Computed properties of TiWPtCu (Pmmm)

This crystal was derived from TiRuPtCu (Pmmm) by replacing Ru by W.

The geometry is from r2SCAN (our DFT code, 500 eV cutoff) under symmetry constraints. Values from PBEsol (our DFT code) follow a separate relaxation.

Computing times, on virtual CPUs of a shared AMD EPYC server
Method | k-points | One run
r2SCAN (our DFT code) | 10×9×9 | 51 s on 1 CPU
PBEsol (our DFT code) | 10×9×9 | 22 s on 1 CPU
r2SCAN+rVV10 (VASP) | 10×9×9 | not given
SCAN+rVV10 (VASP) | 10×9×9 | not given
HSE06 (our DFT code) | 8×7×7 | 74 s on 2 CPUs
HISS (our DFT code) | 8×7×7 | 64 s on 2 CPUs
One run is the wall time to compute the 4-atom cell from scratch, at fixed geometry with those k-points, plus any analysis of its bands, orbitals and charges, which differs between methods.

The plasma energy is the unscreened one, from the bands' slopes on the Fermi surface, which was sampled on a fine grid of its own, and not on the k-mesh. It is not the plasmon's energy, which is shifted by transitions between bands. Among metals that have been measured, Drude fits to optical data mostly come within 10% of such values for simple and noble metals. They are up to about 40% lower for transition metals and their compounds, and lower still for strongly correlated ones. The mean over directions is a root mean square. Spin-orbit coupling can matter with Pt and W: in tests on metals with 5d elements, it lowered the plasma energy by 5% typically and 17% at most. The resistivity is only the part that phonons cause in a perfect, ordered crystal, by the Boltzmann equation with harmonic phonons and no thermal expansion. In tests, half of 74 compounds measured 1.1 to 2 times r2SCAN's value, or 1.2 to 2.1 times PBEsol's, in part from their defects. A quarter measured more, carbides often several times as much, and a few about a third less than was computed. Spin-orbit coupling is left out, and can matter with Pt or W: in tests with Ta, W, Re, Ir and Pt, leaving it out put the resistivity 4 to 36% low. The mean over directions is the inverse of the mean conductivity, and is near a polycrystal's value.

Formation energy (eV/atom): r2SCAN gives −0.226, PBEsol gives −0.231
Volume per atom (Å³): r2SCAN gives 14.46, PBEsol gives 14.21
Resistivity from phonons at 300 K (mean over directions), in μΩ cm: r2SCAN gives 15.8, PBEsol gives 16.8
Drude plasma energy (mean over directions), in eV: r2SCAN gives 5.82, PBEsol gives 5.84

It has no band gap in r2SCAN. It has none in HSE06 or HISS either.

At 0 K, r2SCAN finds no imaginary vibration in a supercell of 192 atoms.

data_TiWPtCu
_symmetry_space_group_name_H-M 'Pmmm'
_symmetry_Int_Tables_number 47
_cell_length_a 3.763
_cell_length_b 3.88
_cell_length_c 3.962
_cell_angle_alpha 90
_cell_angle_beta 90
_cell_angle_gamma 90
loop_
_atom_site_label
_atom_site_fract_x
_atom_site_fract_y
_atom_site_fract_z
Ti1 0 0 0
Cu1 0 0.5 0.5
W1 0.5 0.5 0
Pt1 0.5 0 0.5